Relaxed structures: WMoSe2Te2

A uniaxial stress strained WMoSe2Te2 along [1-100]. Positive strain is tensile. The atoms and the rest of the lattice relaxed, so that the only stress is the imposed one.

WMoSe2Te2 (P3m1), -0.8% uniaxial strain along [1-100], relaxed in PBE+D3(BJ):
{"group": "Cm", "cell": {"a": 5.819, "b": 3.392, "c": 13.276, "beta": 90.01}, "sites": [["Mo", "2a", 0.1667, 0.5, 0.7643], ["Se", "2a", 0.0009, 0, 0.8867], ["Se", "2a", 0.1658, 0.5, 0.1125], ["Te", "2a", 0.0008, 0, 0.6229], ["Te", "2a", 0.1659, 0.5, 0.378], ["W", "2a", 0.4999, 0.5, 0.2357]]}

WMoSe2Te2 (P3m1), -1.6% uniaxial strain along [1-100], relaxed in PBE+D3(BJ):
{"group": "Cm", "cell": {"a": 5.772, "b": 3.397, "c": 13.294, "beta": 90.01}, "sites": [["Mo", "2a", 0.1668, 0.5, 0.7643], ["Se", "2a", 0.0017, 0, 0.8868], ["Se", "2a", 0.1649, 0.5, 0.1123], ["Te", "2a", 0.0016, 0, 0.6227], ["Te", "2a", 0.1651, 0.5, 0.3781], ["W", "2a", 0.4999, 0.5, 0.2357]]}

WMoSe2Te2 (P3m1), -2.4% uniaxial strain along [1-100], relaxed in PBE+D3(BJ):
{"group": "Cm", "cell": {"a": 5.725, "b": 3.403, "c": 13.31, "beta": 90.02}, "sites": [["Mo", "2a", 0.1669, 0.5, 0.7643], ["Se", "2a", 0.0027, 0, 0.8869], ["Se", "2a", 0.164, 0.5, 0.1122], ["Te", "2a", 0.0024, 0, 0.6226], ["Te", "2a", 0.1643, 0.5, 0.3783], ["W", "2a", 0.4998, 0.5, 0.2357]]}

WMoSe2Te2 (P3m1), -2.4% uniaxial strain along [1-100], other dimensions held, relaxed in PBE+D3(BJ):
{"group": "Cm", "cell": {"a": 5.725, "b": 3.387, "c": 13.259, "beta": 90.0}, "sites": [["Mo", "2a", 0.1669, 0.5, 0.7644], ["Se", "2a", 0.0022, 0, 0.8876], ["Se", "2a", 0.1645, 0.5, 0.1115], ["Te", "2a", 0.0021, 0, 0.622], ["Te", "2a", 0.1646, 0.5, 0.3789], ["W", "2a", 0.4998, 0.5, 0.2356]]}
